Monoclinic Al3InBr12 from first principles

Al3InBr12 was modelled from InBr3 (C2/m) by replacing 75% of the In by Al in an ordered pattern.

Structure relaxed by HSE06+D3 in the program VASP. Relaxed separately: r2SCAN+D3(BJ) (VASP).

Computing times, on virtual CPUs of a shared Intel Xeon server
Method | k-points | One run
HSE06+D3 (VASP) | 3×2×2 | 5.1 min on 16 CPUs
r2SCAN+D3(BJ) (VASP) | 4×3×3 | 3.6 min on 4 CPUs
MVS (VASP) | 4×3×3 | 11 min on 2 CPUs
DD-r2SCANH (VASP) | 2×2×2 | 3.6 min on 12 CPUs
One run is the wall time to compute the 16-atom cell from scratch, at fixed geometry with those k-points, plus any analysis of its bands, orbitals and charges, which differs between methods. One run of DD-r2SCANH (VASP) leaves out the run for its permittivity. Semilocal runs correct the energies, forces and stresses of HSE06+D3 (VASP) for a coarse k-mesh, and a single run's time leaves them out.

The formation energy's elemental references include the Br2 molecule. HSE06+D3 (VASP): In tests on layered crystals, this functional mostly had a layer's own lattice within 1%, but put the layers 2 to 3% too far apart. The HSE06+D3 k-mesh is coarse, which can put its gap about 0.05 eV off.

Property | Method and value
Band gap (eV) | HSE06+D3 gives 4.18, r2SCAN+D3(BJ) gives 3.40
Formation energy (eV/atom) | r2SCAN+D3(BJ) gives −1.397
Volume per atom (Å³) | HSE06+D3 gives 29.36, r2SCAN+D3(BJ) gives 28.12

In HSE06+D3 the gap is indirect; the valence edge is mainly Br p; the conduction edge is mainly In s and Br p. The hybrid DD-r2SCANH in the program VASP disagrees on the band gap, giving 5.34 eV.

At 0 K, the machine-learned potential PET-OMat-S+D3(BJ) finds no imaginary vibration in a supercell of 32 atoms. Its HSE06+D3 energy of mixing from InBr3 and AlBr3 in the C2/m structure is +5 meV/atom.

The crystal is monoclinic (C2). Its primitive cell in extended XYZ format, in Å:
16
Lattice="-6.4587 0 0.0044 1.1289 -5.6146 6.4758 1.1289 5.6146 6.4758" pbc="T T T"
Br -5.543 0.157 1.506
Br -1.182 -0.037 7.908
Br -3.019 -0.037 5.048
Br 1.342 0.157 11.45
Br -0.097 1.891 4.995
Br -3.266 -3.563 5.065
Br -1.064 3.523 7.971
Br -4.163 -1.979 7.906
Br -0.935 -3.563 7.891
Br -4.104 1.891 7.961
Br -0.038 -1.979 5.05
Br -3.137 3.523 4.985
Al -2.1 1.799 6.478
Al 1.129 -3.671 6.476
Al -2.1 -1.867 6.478
In 1.129 3.756 6.476